Relaxed structures: Sc2GaAlO6

Shear strain was applied to Sc2GaAlO6 between [0001] and [1-100]. The strain is the decrease of the right angle between them, in hundredths of a radian. Only the atoms relaxed in the strained cells.

Sc2GaAlO6 (R3), +0.75% shear strain between [0001] and [1-100], relaxed in PBEsol (Quantum ESPRESSO):
10
Lattice="-4.5793 -1.4893 2.5498 -4.5628 2.9271 0 -4.5793 -1.4893 -2.5498" pbc="T T T"
O -5.784 0.123 -1.834
O -7.98 -1.629 -0.984
O -7.964 1.618 -0.891
Al -11.641 -0.046 0.001
Sc -8.75 -0.032 0
Sc -4.913 -0.02 0
Ga -2.03 -0.005 0
O -5.794 -1.679 0.789
O -5.779 1.495 1.043
O -7.972 -0.082 1.877

Sc2GaAlO6 (R3), +1.5% shear strain between [0001] and [1-100], relaxed in PBEsol (Quantum ESPRESSO):
10
Lattice="-4.5849 -1.5064 2.5498 -4.5517 2.91 0 -4.5849 -1.5064 -2.5498" pbc="T T T"
O -5.782 0.1 -1.835
O -7.988 -1.661 -0.986
O -7.957 1.586 -0.889
Al -11.641 -0.091 0.001
Sc -8.75 -0.064 0
Sc -4.913 -0.04 0
Ga -2.03 -0.009 -0.001
O -5.803 -1.699 0.788
O -5.772 1.474 1.044
O -7.972 -0.112 1.878

Sc2GaAlO6 (R3), +2.25% shear strain between [0001] and [1-100], relaxed in PBEsol (Quantum ESPRESSO):
10
Lattice="-4.5904 -1.5236 2.5498 -4.5407 2.8928 0 -4.5904 -1.5236 -2.5498" pbc="T T T"
O -5.779 0.078 -1.836
O -7.996 -1.692 -0.987
O -7.949 1.553 -0.888
Al -11.641 -0.137 0.002
Sc -8.75 -0.096 -0.001
Sc -4.914 -0.059 0
Ga -2.03 -0.014 -0.001
O -5.811 -1.718 0.786
O -5.765 1.454 1.046
O -7.972 -0.141 1.879
